Relaxed structures: Ta2NbW3

One point defect at a time was put into Ta2NbW3: Ta-on-Nb antisite; W-on-Ta antisite (site 2 of 3); Nb-on-W antisite (next to 2 Nb and 6 Ta). The perfect cell has 36 atoms. Its lattice was held, and the atoms relaxed.

A neutral Ta-on-Nb antisite in Ta2NbW3 (Cmmm), 36-atom cell, relaxed in r2SCAN:
36
Lattice="-4.573 0 6.4462 2.2865 -6.8336 6.4462 2.2865 6.8336 6.4462" pbc="T T T"
Ta 0 0 0
Ta 0.004 -0.004 3.224
W -0.003 -2.28 4.834
W -2.286 0 4.835
W -0.001 2.28 4.83
Ta 0 -4.556 6.446
Ta 0 0.001 6.446
Ta -2.286 2.279 6.446
Ta 2.286 2.279 6.446
Ta 0 4.554 6.446
Ta -2.287 -2.279 6.454
W 2.286 -4.553 8.061
W 0.003 -2.28 8.059
W -2.287 0.002 8.056
W 2.286 0 8.058
W 0.001 2.28 8.062
W 2.284 4.553 8.061
Nb -0.004 -4.561 9.669
Ta -2.287 -2.268 9.669
Nb 2.287 -2.269 9.668
Ta -0.004 -0.004 9.669
Nb -2.287 2.27 9.669
Nb 2.29 2.273 9.67
Nb -0.001 4.564 9.671
W -2.287 -4.556 11.279
W 0.002 -2.28 11.278
W -2.286 0.002 11.282
W 2.286 0 11.28
W 0 2.28 11.277
W -2.286 4.553 11.279
Ta -2.286 -2.279 12.885
Ta 0 0 12.892
W 0 -2.28 14.506
W 2.287 0 14.505
W 0 2.278 14.506
Ta 0 -0.001 16.115

A neutral Ta-on-Nb antisite in Ta2NbW3 (Cmmm), 36-atom cell, relaxed in PBEsol:
36
Lattice="-4.5431 0 6.4132 2.2715 -6.7907 6.4132 2.2715 6.7907 6.4132" pbc="T T T"
Ta 0 0 0
Ta 0.003 -0.003 3.207
W -0.003 -2.266 4.808
W -2.271 0 4.809
W -0.001 2.266 4.805
Ta 0 -4.527 6.413
Ta -2.272 -2.265 6.419
Ta 0 0.001 6.413
Ta -2.271 2.265 6.413
Ta 2.271 2.265 6.413
Ta 0 4.526 6.413
W 2.271 -4.524 8.021
W 0.003 -2.266 8.018
W -2.272 0.003 8.015
W 2.271 0 8.017
W 0.001 2.266 8.021
W 2.269 4.524 8.019
Nb -0.003 -4.531 9.619
Ta -2.272 -2.256 9.62
Nb 2.272 -2.256 9.619
Ta -0.003 -0.003 9.619
Nb -2.272 2.258 9.62
Nb 2.274 2.259 9.62
Nb -0.001 4.534 9.621
W -2.272 -4.527 11.221
W 0.002 -2.266 11.22
W -2.271 0.003 11.224
W 2.271 0 11.222
W 0 2.266 11.219
W -2.272 4.524 11.22
Ta -2.271 -2.265 12.82
Ta 0 0 12.826
W 0 -2.266 14.433
W 2.272 0 14.431
W 0 2.264 14.432
Ta 0 -0.001 16.033

A neutral W-on-Ta antisite (site 2 of 3) in Ta2NbW3 (Cmmm), 36-atom cell, relaxed in r2SCAN:
{"group": "C2/m", "cell": {"a": 13.679, "b": 13.667, "c": 7.904, "beta": 125.12}, "sites": [["Nb", "4h", 0, 0.3339, 0.5], ["Nb", "8j", 0.1665, 0.166, 0.8332], ["Ta", "2b", 0, 0.5, 0], ["Ta", "4g", 0, 0.1667, 0], ["Ta", "4i", 0.1667, 0, 0.3332], ["Ta", "4i", 0.1667, 0.5, 0.8336], ["Ta", "8j", 0.1668, 0.3333, 0.3333], ["W", "2c", 0, 0, 0.5], ["W", "4i", 0.0824, 0, 0.9132], ["W", "4i", 0.0837, 0.5, 0.4165], ["W", "4i", 0.2477, 0, 0.7477], ["W", "8j", 0.0825, 0.1653, 0.4176], ["W", "8j", 0.0836, 0.3332, 0.9166], ["W", "8j", 0.25, 0.1668, 0.2501]]}

A neutral W-on-Ta antisite (site 2 of 3) in Ta2NbW3 (Cmmm), 36-atom cell, relaxed in PBEsol:
{"group": "C2/m", "cell": {"a": 13.607, "b": 13.581, "c": 7.859, "beta": 125.18}, "sites": [["Nb", "4h", 0, 0.3338, 0.5], ["Nb", "8j", 0.1665, 0.166, 0.8331], ["Ta", "2b", 0, 0.5, 0], ["Ta", "4g", 0, 0.1666, 0], ["Ta", "4i", 0.1666, 0, 0.3333], ["Ta", "4i", 0.1668, 0.5, 0.8335], ["Ta", "8j", 0.1668, 0.3333, 0.3333], ["W", "2c", 0, 0, 0.5], ["W", "4i", 0.0825, 0, 0.9136], ["W", "4i", 0.0836, 0.5, 0.4165], ["W", "4i", 0.2479, 0, 0.748], ["W", "8j", 0.0825, 0.1655, 0.4175], ["W", "8j", 0.0836, 0.3331, 0.9166], ["W", "8j", 0.25, 0.3332, 0.75]]}

A neutral Nb-on-W antisite (next to 2 Nb and 6 Ta) in Ta2NbW3 (Cmmm), 36-atom cell, relaxed in r2SCAN:
36
Lattice="-4.573 0 6.4462 2.2865 -6.8336 6.4462 2.2865 6.8336 6.4462" pbc="T T T"
Ta -0.021 0 3.234
W -0.001 -2.28 4.832
W -2.29 0 4.838
W -0.001 2.28 4.832
Ta -0.001 -4.554 6.444
Ta 2.287 -2.278 6.449
Ta 0.017 0 6.439
Ta 2.287 2.278 6.449
Ta -0.001 4.554 6.444
W 2.286 -4.553 8.059
W 0.002 -2.28 8.062
Nb -2.287 0 8.064
W 2.289 0 8.055
W 0.002 2.28 8.062
W 2.286 4.553 8.059
Nb -0.001 -4.564 9.666
Nb -2.287 -2.284 9.681
Nb 2.288 -2.27 9.67
Ta 0.022 0 9.683
Nb -2.287 2.284 9.681
Nb 2.288 2.27 9.67
Nb -0.001 4.564 9.666
W -2.287 -4.551 11.275
W 0 -2.28 11.278
W -2.285 0 11.281
W 2.288 0 11.28
W 0 2.28 11.278
W -2.287 4.551 11.275
Ta 0 -4.535 12.879
Ta 0.002 0 12.898
Ta 4.554 0 12.881
Ta 0 4.535 12.879
W 0.001 -2.281 14.506
W 2.285 0 14.505
W 0.001 2.281 14.506
Ta -0.001 0 16.11

A neutral Nb-on-W antisite (next to 2 Nb and 6 Ta) in Ta2NbW3 (Cmmm), 36-atom cell, relaxed in PBEsol:
36
Lattice="-4.5431 0 6.4132 2.2715 -6.7907 6.4132 2.2715 6.7907 6.4132" pbc="T T T"
Ta -0.017 0 3.215
W -0.001 -2.266 4.806
W -2.273 0 4.809
W -0.001 2.266 4.806
Ta -0.001 -4.526 6.411
Ta 2.272 -2.264 6.416
Ta 0.014 0 6.407
Ta 2.272 2.264 6.416
Ta -0.001 4.526 6.411
W 2.27 -4.524 8.018
W 0.003 -2.267 8.021
Nb -2.272 0 8.023
W 2.273 0 8.016
W 0.003 2.267 8.021
W 2.27 4.524 8.018
Nb -0.001 -4.534 9.617
Nb -2.272 -2.269 9.63
Nb 2.273 -2.257 9.621
Ta 0.018 0 9.632
Nb -2.272 2.269 9.63
Nb 2.273 2.257 9.621
Nb -0.001 4.534 9.617
W -2.272 -4.522 11.217
W 0 -2.266 11.22
W -2.271 0 11.226
W 2.272 0 11.222
W 0 2.266 11.22
W -2.272 4.522 11.217
Ta 0 -4.51 12.815
Ta 0.002 0 12.832
Ta 4.527 0 12.816
Ta 0 4.51 12.815
W 0.001 -2.267 14.433
W 2.27 0 14.43
W 0.001 2.267 14.433
Ta -0.001 0 16.028
